Relaxed structures: Au4In7Bi

One point defect at a time was put into Au4In7Bi: In vacancy (site 2 of 3); In vacancy (site 3 of 3); Au interstitial. The perfect cell has 24 atoms. Its lattice was held, and the atoms relaxed.

Au4In7Bi (P-43m), relaxed in r2SCAN (our DFT code):
{"group": "P-43m", "cell": {"a": 6.647}, "sites": [["Au", "4e", 0.2424, 0.2424, 0.2424], ["Bi", "1b", 0.5, 0.5, 0.5], ["In", "1a", 0, 0, 0], ["In", "3c", 0, 0.5, 0.5], ["In", "3d", 0, 0, 0.5]]}

Au4In7Bi (P-43m), relaxed in PBEsol (VASP):
{"group": "P-43m", "cell": {"a": 6.608}, "sites": [["Au", "4e", 0.2433, 0.2433, 0.2433], ["Bi", "1b", 0.5, 0.5, 0.5], ["In", "1a", 0, 0, 0], ["In", "3c", 0, 0.5, 0.5], ["In", "3d", 0, 0, 0.5]]}

Au4In7Bi (P-43m), relaxed in SOGGA (VASP):
{"group": "P-43m", "cell": {"a": 6.569}, "sites": [["Au", "4e", 0.2433, 0.2433, 0.2433], ["Bi", "1b", 0.5, 0.5, 0.5], ["In", "1a", 0, 0, 0], ["In", "3c", 0, 0.5, 0.5], ["In", "3d", 0, 0, 0.5]]}

Au4In7Bi (P-43m), relaxed in r2SCAN+rVV10 (our DFT code):
{"group": "P-43m", "cell": {"a": 6.609}, "sites": [["Au", "4e", 0.2424, 0.2424, 0.2424], ["Bi", "1b", 0.5, 0.5, 0.5], ["In", "1a", 0, 0, 0], ["In", "3c", 0, 0.5, 0.5], ["In", "3d", 0, 0, 0.5]]}

A neutral In vacancy (site 2 of 3) in Au4In7Bi (P-43m), 24-atom cell, relaxed in r2SCAN (our DFT code):
{"group": "I-4m2", "cell": {"a": 9.4, "c": 13.294}, "sites": [["Au", "8i", 0, 0.2404, 0.1266], ["Au", "8i", 0, 0.2461, 0.6318], ["Bi", "4f", 0, 0.5, 0], ["In", "2a", 0, 0, 0], ["In", "2c", 0, 0.5, 0.25], ["In", "2d", 0, 0.5, 0.75], ["In", "4e", 0, 0, 0.2566], ["In", "8g", 0.2395, 0.2395, 0.5], ["In", "8h", 0.2481, 0.2519, 0.25]]}

A neutral In vacancy (site 2 of 3) in Au4In7Bi (P-43m), 24-atom cell, relaxed in PBEsol (VASP):
{"group": "I-4m2", "cell": {"a": 9.345, "c": 13.216}, "sites": [["Au", "8i", 0, 0.2414, 0.1261], ["Au", "8i", 0, 0.2464, 0.6312], ["Bi", "4f", 0, 0.5, 0.5002], ["In", "2a", 0, 0, 0], ["In", "2c", 0, 0.5, 0.25], ["In", "2d", 0, 0.5, 0.75], ["In", "4e", 0, 0, 0.2563], ["In", "8g", 0.2399, 0.2399, 0.5], ["In", "8h", 0.2482, 0.2518, 0.25]]}

A neutral In vacancy (site 2 of 3) in Au4In7Bi (P-43m), 24-atom cell, relaxed in SOGGA (VASP):
{"group": "I-4m2", "cell": {"a": 9.291, "c": 13.139}, "sites": [["Au", "8i", 0, 0.2419, 0.1261], ["Au", "8i", 0, 0.246, 0.6309], ["Bi", "4f", 0, 0.5, 0.5004], ["In", "2a", 0, 0, 0], ["In", "2c", 0, 0.5, 0.25], ["In", "2d", 0, 0.5, 0.75], ["In", "4e", 0, 0, 0.2557], ["In", "8g", 0.2403, 0.2403, 0.5], ["In", "8h", 0.2483, 0.2517, 0.25]]}

A neutral In vacancy (site 3 of 3) in Au4In7Bi (P-43m), 24-atom cell, relaxed in r2SCAN (our DFT code):
{"group": "F-43m", "cell": {"a": 13.294}, "sites": [["Au", "16e", 0.1202, 0.1202, 0.3798], ["Au", "16e", 0.1224, 0.1224, 0.8776], ["Bi", "4c", 0.25, 0.25, 0.25], ["Bi", "4d", 0.25, 0.25, 0.75], ["In", "4b", 0, 0, 0.5], ["In", "24f", 0, 0, 0.2405], ["In", "24g", 0, 0.25, 0.25]]}

A neutral In vacancy (site 3 of 3) in Au4In7Bi (P-43m), 24-atom cell, relaxed in PBEsol (VASP):
{"group": "F-43m", "cell": {"a": 13.216}, "sites": [["Au", "16e", 0.1206, 0.1206, 0.3794], ["Au", "16e", 0.1228, 0.1228, 0.8772], ["Bi", "4c", 0.25, 0.25, 0.25], ["Bi", "4d", 0.25, 0.25, 0.75], ["In", "4b", 0, 0, 0.5], ["In", "24f", 0, 0, 0.2409], ["In", "24g", 0.0002, 0.25, 0.25]]}

A neutral In vacancy (site 3 of 3) in Au4In7Bi (P-43m), 24-atom cell, relaxed in SOGGA (VASP):
{"group": "F-43m", "cell": {"a": 13.139}, "sites": [["Au", "16e", 0.1208, 0.1208, 0.3792], ["Au", "16e", 0.1224, 0.1224, 0.8776], ["Bi", "4c", 0.25, 0.25, 0.25], ["Bi", "4d", 0.25, 0.25, 0.75], ["In", "4b", 0, 0, 0.5], ["In", "24f", 0, 0, 0.2417], ["In", "24g", 0.0001, 0.25, 0.75]]}

A neutral Au interstitial in Au4In7Bi (P-43m), 24-atom cell, relaxed in r2SCAN (our DFT code):
{"group": "R3m", "cell": {"a": 9.4, "c": 23.025}, "sites": [["Au", "3a", 0, 0, 0.1178], ["Au", "3a", 0, 0, 0.3845], ["Au", "3a", 0, 0, 0.6258], ["Au", "9b", 0.0081, 0.5041, 0.1289], ["Au", "9b", 0.0129, 0.5064, 0.6228], ["Bi", "3a", 0, 0, 0.2454], ["Bi", "3a", 0, 0, 0.7513], ["In", "3a", 0, 0, 0.5075], ["In", "3a", 0, 0, 0.9971], ["In", "9b", 0.0008, 0.5004, 0.9986], ["In", "9b", 0.0011, 0.5006, 0.2509], ["In", "9b", 0.0075, 0.5037, 0.7494], ["In", "9b", 0.1674, 0.3348, 0.8313]]}

A neutral Au interstitial in Au4In7Bi (P-43m), 24-atom cell, relaxed in PBEsol (VASP):
{"group": "R3m", "cell": {"a": 9.345, "c": 22.89}, "sites": [["Au", "3a", 0, 0, 0.1189], ["Au", "3a", 0, 0, 0.3841], ["Au", "3a", 0, 0, 0.6261], ["Au", "9b", 0.0083, 0.5041, 0.128], ["Au", "9b", 0.0117, 0.5058, 0.623], ["Bi", "3a", 0, 0, 0.2466], ["Bi", "3a", 0, 0, 0.7516], ["In", "3a", 0, 0, 0.5074], ["In", "3a", 0, 0, 0.9973], ["In", "9b", 0.0008, 0.5004, 0.2505], ["In", "9b", 0.0082, 0.5041, 0.7494], ["In", "9b", 0.1667, 0.3334, 0.3319], ["In", "9b", 0.1672, 0.3345, 0.8316]]}

A neutral Au interstitial in Au4In7Bi (P-43m), 24-atom cell, relaxed in SOGGA (VASP):
{"group": "R3m", "cell": {"a": 9.291, "c": 22.757}, "sites": [["Au", "3a", 0, 0, 0.1187], ["Au", "3a", 0, 0, 0.3841], ["Au", "3a", 0, 0, 0.6263], ["Au", "9b", 0.0091, 0.5046, 0.1278], ["Au", "9b", 0.0107, 0.5054, 0.6232], ["Bi", "3a", 0, 0, 0.2462], ["Bi", "3a", 0, 0, 0.7518], ["In", "3a", 0, 0, 0.5076], ["In", "3a", 0, 0, 0.9971], ["In", "9b", 0.0007, 0.5004, 0.2505], ["In", "9b", 0.0086, 0.5043, 0.7493], ["In", "9b", 0.1669, 0.3338, 0.332], ["In", "9b", 0.1672, 0.3343, 0.8316]]}

A neutral Au interstitial in Au4In7Bi (P-43m), 24-atom cell, relaxed in r2SCAN+rVV10 (our DFT code):
{"group": "R3m", "cell": {"a": 9.347, "c": 22.895}, "sites": [["Au", "3a", 0, 0, 0.1177], ["Au", "3a", 0, 0, 0.3843], ["Au", "3a", 0, 0, 0.626], ["Au", "9b", 0.0089, 0.5045, 0.1286], ["Au", "9b", 0.0124, 0.5062, 0.623], ["Bi", "3a", 0, 0, 0.2453], ["Bi", "3a", 0, 0, 0.7515], ["In", "3a", 0, 0, 0.5076], ["In", "3a", 0, 0, 0.997], ["In", "9b", 0.0002, 0.5001, 0.9986], ["In", "9b", 0.0011, 0.5005, 0.2509], ["In", "9b", 0.0079, 0.504, 0.7494], ["In", "9b", 0.1673, 0.3346, 0.8314]]}
